Relaxed structures from a DFT study of Nb on Si's site in Si (Fd-3m); Nb relaxed off the site

They can include metastable forms, forms that only their symmetry keeps from distorting, and reference structures, such as a clean host or a free molecule. Many lattices were held, and may come from another functional.

A supercell with the defect (1 Nb and 63 Si atoms, charge +1), relaxed in r2SCAN:
64
Lattice="0 0 10.8796 0 -10.8796 0 10.8796 0 0" pbc="T T T"
Si 8.775 -7.406 0.642
Si 3.474 -2.105 0.642
Si 6.114 -10.196 0.677
Si 3.306 -7.574 0.684
Si 0.684 -4.766 0.677
Si 6.106 -4.774 0.664
Si 8.867 -2.014 0.658
Nb 0.169 -10.711 1.193
Si 4.769 -8.824 2.039
Si 2.057 -6.111 2.039
Si 7.46 -6.081 2.047
Si 4.799 -3.42 2.047
Si 10.219 -3.385 2.022
Si 7.495 -0.661 2.022
Si 10.164 -8.595 2.077
Si 2.285 -0.716 2.077
Si 8.868 -10.177 3.373
Si 6.119 -7.46 3.4
Si 3.42 -4.761 3.4
Si 8.848 -4.735 3.393
Si 0.703 -2.013 3.373
Si 6.145 -2.032 3.393
Si 3.474 -10.16 3.466
Si 0.72 -7.406 3.466
Si 10.219 -0.661 4.746
Si 2.044 -8.836 4.782
Si 7.482 -8.815 4.759
Si 4.754 -6.126 4.782
Si 10.194 -6.081 4.781
Si 2.065 -3.398 4.759
Si 7.483 -3.397 4.758
Si 4.799 -0.686 4.781
Si 0.684 -10.196 6.127
Si 6.107 -10.182 6.135
Si 8.841 -7.46 6.122
Si 0.698 -4.774 6.135
Si 6.122 -4.758 6.119
Si 3.42 -2.039 6.122
Si 8.848 -2.032 6.096
Si 3.396 -7.485 6.151
Si 10.194 -3.42 7.442
Si 7.46 -0.687 7.442
Si 4.707 -8.861 7.534
Si 10.202 -8.824 7.472
Si 2.019 -6.173 7.534
Si 7.459 -6.126 7.487
Si 4.754 -3.421 7.487
Si 2.056 -0.678 7.472
Si 8.775 -10.161 8.767
Si 6.089 -7.485 8.845
Si 3.395 -4.791 8.845
Si 8.84 -4.761 8.82
Si 0.72 -2.105 8.767
Si 6.119 -2.04 8.82
Si 3.306 -10.203 8.935
Si 0.677 -7.574 8.935
Si 10.164 -0.716 9.957
Si 7.459 -8.836 10.197
Si 4.707 -6.173 10.222
Si 10.202 -6.111 10.184
Si 2.044 -3.421 10.197
Si 7.481 -3.399 10.176
Si 4.769 -0.678 10.184
Si 1.788 -9.092 10.453

A supercell with the defect (1 Nb and 215 Si atoms, charge +1), relaxed in r2SCAN:
216
Lattice="0 0 16.3194 0 -16.3194 0 16.3194 0 0" pbc="T T T"
Si 14.205 -12.838 0.645
Si 3.482 -2.115 0.645
Si 6.12 -15.645 0.685
Si 11.55 -15.632 0.672
Si 3.3 -13.02 0.692
Si 8.833 -12.919 0.679
Si 0.675 -10.2 0.685
Si 6.086 -10.234 0.683
Si 11.534 -10.174 0.672
Si 3.401 -7.487 0.679
Si 8.834 -7.486 0.675
Si 14.279 -7.478 0.678
Si 0.688 -4.77 0.672
Si 6.146 -4.785 0.672
Si 11.576 -4.744 0.672
Si 8.842 -2.041 0.678
Si 14.318 -2.002 0.663
Nb 0.175 -16.145 1.185
Si 4.77 -14.269 2.042
Si 10.194 -14.274 2.04
Si 7.479 -11.556 2.043
Si 2.05 -11.548 2.042
Si 12.878 -11.513 2.048
Si 4.763 -8.84 2.043
Si 10.191 -8.825 2.043
Si 15.639 -8.833 2.041
Si 2.044 -6.125 2.04
Si 7.494 -6.128 2.043
Si 12.927 -6.109 2.034
Si 4.806 -3.441 2.048
Si 10.21 -3.392 2.034
Si 15.658 -3.391 2.022
Si 7.485 -0.68 2.041
Si 12.928 -0.661 2.022
Si 15.607 -14.029 2.072
Si 2.29 -0.712 2.072
Si 8.842 -15.638 3.4
Si 14.318 -15.623 3.361
Si 6.127 -12.913 3.406
Si 11.551 -12.908 3.395
Si 3.407 -10.193 3.406
Si 8.839 -10.194 3.401
Si 14.277 -10.185 3.403
Si 0.682 -7.478 3.4
Si 6.125 -7.481 3.401
Si 11.563 -7.468 3.396
Si 3.412 -4.769 3.395
Si 8.852 -4.757 3.396
Si 14.287 -4.747 3.393
Si 0.697 -2.002 3.361
Si 6.135 -2.043 3.403
Si 11.573 -2.033 3.393
Si 3.482 -15.605 3.475
Si 0.715 -12.838 3.475
Si 12.938 -14.252 4.741
Si 2.067 -3.381 4.741
Si 2.047 -14.272 4.781
Si 7.485 -14.277 4.764
Si 4.762 -11.556 4.765
Si 10.196 -11.553 4.767
Si 15.631 -11.513 4.802
Si 2.042 -8.834 4.764
Si 7.479 -8.84 4.767
Si 12.918 -8.826 4.762
Si 4.766 -6.123 4.767
Si 10.203 -6.116 4.76
Si 15.645 -6.109 4.753
Si 7.493 -3.401 4.762
Si 12.925 -3.394 4.755
Si 4.806 -0.688 4.802
Si 10.21 -0.673 4.753
Si 15.658 -0.661 4.752
Si 0.688 -15.632 6.129
Si 6.146 -15.632 6.145
Si 11.576 -15.632 6.104
Si 3.409 -12.911 6.135
Si 8.838 -12.915 6.125
Si 14.285 -12.908 6.128
Si 0.688 -10.174 6.145
Si 6.12 -10.2 6.128
Si 11.56 -10.192 6.119
Si 3.405 -7.482 6.125
Si 8.842 -7.478 6.12
Si 14.284 -7.468 6.117
Si 6.128 -4.76 6.119
Si 11.564 -4.756 6.116
Si 0.688 -4.744 6.104
Si 3.412 -2.035 6.128
Si 8.852 -2.036 6.117
Si 14.287 -2.033 6.106
Si 4.763 -14.279 7.491
Si 10.203 -14.275 7.477
Si 15.64 -14.274 7.485
Si 2.04 -11.555 7.491
Si 7.474 -11.562 7.491
Si 12.912 -11.553 7.484
Si 4.757 -8.845 7.491
Si 10.197 -8.838 7.483
Si 15.636 -8.825 7.488
Si 2.044 -6.116 7.477
Si 7.481 -6.122 7.483
Si 12.919 -6.116 7.477
Si 4.766 -3.407 7.484
Si 10.203 -3.4 7.477
Si 15.645 -3.392 7.469
Si 2.044 -0.679 7.485
Si 7.494 -0.683 7.488
Si 12.927 -0.673 7.469
Si 3.401 -15.639 8.846
Si 8.834 -15.635 8.845
Si 14.279 -15.638 8.838
Si 0.681 -12.919 8.846
Si 11.554 -12.915 8.841
Si 8.836 -10.199 8.843
Si 14.279 -10.194 8.84
Si 0.685 -7.486 8.845
Si 6.12 -7.483 8.843
Si 11.559 -7.478 8.837
Si 3.405 -4.766 8.841
Si 8.842 -4.761 8.837
Si 14.284 -4.757 8.828
Si 0.682 -2.041 8.838
Si 6.125 -2.041 8.84
Si 11.563 -2.036 8.828
Si 6.113 -12.92 8.856
Si 3.4 -10.207 8.856
Si 2.037 -14.282 10.207
Si 7.459 -14.286 10.221
Si 12.915 -14.277 10.195
Si 4.747 -11.572 10.224
Si 10.188 -11.562 10.205
Si 15.637 -11.556 10.2
Si 2.033 -8.86 10.221
Si 7.474 -8.845 10.206
Si 12.913 -8.84 10.2
Si 4.757 -6.131 10.205
Si 10.197 -6.122 10.198
Si 15.636 -6.128 10.185
Si 2.042 -3.404 10.195
Si 7.479 -3.406 10.2
Si 12.918 -3.401 10.187
Si 4.763 -0.682 10.2
Si 10.191 -0.683 10.185
Si 15.639 -0.68 10.194
Si 11.534 -15.632 11.534
Si 0.688 -4.785 11.534
Si 14.277 -2.043 11.544
Si 0.675 -15.645 11.559
Si 6.086 -15.643 11.594
Si 3.385 -12.935 11.59
Si 8.823 -12.92 11.566
Si 14.273 -12.913 11.552
Si 0.677 -10.234 11.594
Si 6.113 -10.207 11.567
Si 11.551 -10.2 11.559
Si 3.4 -7.497 11.566
Si 8.836 -7.483 11.559
Si 14.279 -7.481 11.554
Si 6.12 -4.769 11.559
Si 11.56 -4.76 11.551
Si 3.407 -2.047 11.552
Si 8.839 -2.041 11.554
Si 10.188 -14.279 12.916
Si 15.637 -14.269 12.909
Si 7.456 -11.572 12.932
Si 12.914 -11.556 12.917
Si 4.747 -8.863 12.932
Si 10.188 -8.845 12.922
Si 15.637 -8.84 12.917
Si 2.04 -6.131 12.916
Si 7.474 -6.131 12.922
Si 12.912 -6.123 12.914
Si 4.762 -3.405 12.917
Si 10.196 -3.407 12.914
Si 15.631 -3.441 12.873
Si 2.05 -0.682 12.909
Si 7.479 -0.682 12.917
Si 12.878 -0.688 12.873
Si 4.696 -14.306 12.983
Si 2.013 -11.623 12.983
Si 14.205 -15.605 14.197
Si 0.715 -2.115 14.197
Si 8.833 -15.639 14.278
Si 6.09 -12.935 14.295
Si 11.544 -12.911 14.271
Si 3.385 -10.23 14.295
Si 8.823 -10.207 14.279
Si 14.273 -10.193 14.272
Si 0.681 -7.487 14.278
Si 6.113 -7.497 14.279
Si 11.554 -7.482 14.274
Si 3.409 -4.775 14.271
Si 8.838 -4.766 14.274
Si 14.285 -4.769 14.268
Si 6.127 -2.047 14.272
Si 11.551 -2.035 14.268
Si 3.3 -15.652 14.38
Si 0.668 -13.02 14.38
Si 15.607 -0.712 15.389
Si 7.472 -14.282 15.643
Si 12.898 -14.272 15.633
Si 10.188 -11.555 15.64
Si 15.637 -11.548 15.629
Si 7.459 -8.86 15.646
Si 2.037 -8.847 15.643
Si 12.915 -8.834 15.637
Si 4.763 -6.131 15.64
Si 10.203 -6.116 15.636
Si 15.64 -6.125 15.635
Si 2.047 -3.421 15.633
Si 7.485 -3.404 15.637
Si 12.938 -3.381 15.613
Si 4.77 -0.682 15.629
Si 10.194 -0.679 15.635
Si 4.696 -11.623 15.667
Si 1.783 -14.536 15.897

A supercell with the defect (1 Nb and 63 Si atoms, charge +1), relaxed in HSE06 with r2SCAN's correction to the forces for the k-mesh:
64
Lattice="0 0 10.8634 0 -10.8634 0 10.8634 0 0" pbc="T T T"
Si 8.758 -7.398 0.639
Si 3.467 -2.107 0.638
Si 6.101 -10.186 0.678
Si 3.296 -7.569 0.684
Si 0.679 -4.764 0.678
Si 6.095 -4.769 0.662
Si 8.854 -2.011 0.662
Nb 0.162 -10.703 1.196
Si 4.757 -8.811 2.039
Si 2.05 -6.103 2.039
Si 7.444 -6.073 2.047
Si 4.788 -3.415 2.047
Si 10.197 -3.384 2.023
Si 7.479 -0.662 2.023
Si 10.149 -8.583 2.072
Si 2.279 -0.71 2.069
Si 8.855 -10.167 3.366
Si 6.108 -7.453 3.395
Si 3.413 -4.757 3.395
Si 8.831 -4.733 3.389
Si 0.695 -2.01 3.366
Si 6.134 -2.032 3.388
Si 3.466 -10.146 3.462
Si 0.718 -7.398 3.462
Si 10.198 -0.662 4.742
Si 2.035 -8.825 4.779
Si 7.468 -8.803 4.753
Si 4.742 -6.118 4.777
Si 10.174 -6.073 4.777
Si 2.058 -3.391 4.751
Si 7.466 -3.394 4.754
Si 4.788 -0.687 4.776
Si 0.679 -10.186 6.12
Si 6.096 -10.168 6.125
Si 3.388 -7.477 6.143
Si 8.826 -7.453 6.113
Si 0.695 -4.768 6.125
Si 6.11 -4.755 6.111
Si 3.414 -2.039 6.112
Si 8.832 -2.032 6.087
Si 10.173 -3.415 7.433
Si 7.445 -0.687 7.433
Si 4.694 -8.85 7.527
Si 10.182 -8.811 7.464
Si 2.011 -6.167 7.526
Si 7.443 -6.118 7.478
Si 4.742 -3.417 7.478
Si 2.05 -0.679 7.464
Si 8.759 -10.146 8.755
Si 6.078 -7.477 8.833
Si 3.388 -4.788 8.833
Si 8.826 -4.757 8.807
Si 0.719 -2.107 8.754
Si 6.109 -2.039 8.807
Si 3.296 -10.19 8.924
Si 0.674 -7.569 8.925
Si 10.152 -0.711 9.943
Si 7.442 -8.825 10.186
Si 4.694 -6.167 10.21
Si 10.182 -6.104 10.171
Si 2.035 -3.42 10.185
Si 7.469 -3.392 10.163
Si 4.757 -0.679 10.17
Si 1.776 -9.087 10.445

A supercell with the defect (1 Nb and 63 Si atoms, charge +1), relaxed in PBEsol with r2SCAN's correction to the forces for the k-mesh:
64
Lattice="0 0 10.8716 0 -10.8716 0 10.8716 0 0" pbc="T T T"
Si 8.762 -7.397 0.637
Si 3.477 -2.111 0.637
Si 8.875 -1.999 0.648
Si 6.107 -10.192 0.677
Si 3.274 -7.6 0.675
Si 0.682 -4.766 0.677
Si 6.096 -4.778 0.658
Nb 0.12 -10.754 1.239
Si 4.761 -8.813 2.035
Si 10.182 -8.584 2.048
Si 2.056 -6.109 2.035
Si 10.213 -3.373 2.017
Si 2.286 -0.688 2.048
Si 7.497 -0.657 2.017
Si 7.452 -6.073 2.051
Si 4.797 -3.418 2.051
Si 8.875 -10.163 3.356
Si 6.113 -7.455 3.4
Si 3.418 -4.76 3.4
Si 8.844 -4.727 3.386
Si 0.711 -1.999 3.356
Si 6.147 -2.029 3.386
Si 3.477 -10.151 3.468
Si 0.722 -7.397 3.468
Si 10.213 -0.657 4.734
Si 2.039 -8.83 4.781
Si 7.477 -8.812 4.754
Si 4.746 -6.124 4.785
Si 10.18 -6.073 4.779
Si 2.058 -3.393 4.754
Si 7.476 -3.394 4.755
Si 4.797 -0.69 4.779
Si 0.682 -10.192 6.124
Si 6.096 -10.172 6.135
Si 8.831 -7.455 6.117
Si 0.701 -4.778 6.135
Si 6.117 -4.756 6.113
Si 3.418 -2.042 6.117
Si 8.844 -2.029 6.084
Si 3.39 -7.483 6.154
Si 10.18 -3.418 7.434
Si 7.452 -0.69 7.434
Si 4.685 -8.862 7.545
Si 10.195 -8.813 7.47
Si 2.008 -6.185 7.545
Si 7.445 -6.124 7.485
Si 4.746 -3.425 7.485
Si 2.056 -0.675 7.47
Si 8.762 -10.151 8.754
Si 6.077 -7.483 8.841
Si 3.39 -4.796 8.841
Si 8.831 -4.76 8.812
Si 0.722 -2.111 8.754
Si 6.113 -2.042 8.812
Si 3.274 -10.19 8.957
Si 0.684 -7.6 8.957
Si 10.182 -0.688 9.944
Si 7.449 -8.83 10.191
Si 4.685 -6.185 10.223
Si 10.195 -6.109 10.174
Si 2.039 -3.42 10.191
Si 7.477 -3.393 10.173
Si 4.761 -0.675 10.174
Si 1.714 -9.155 10.516
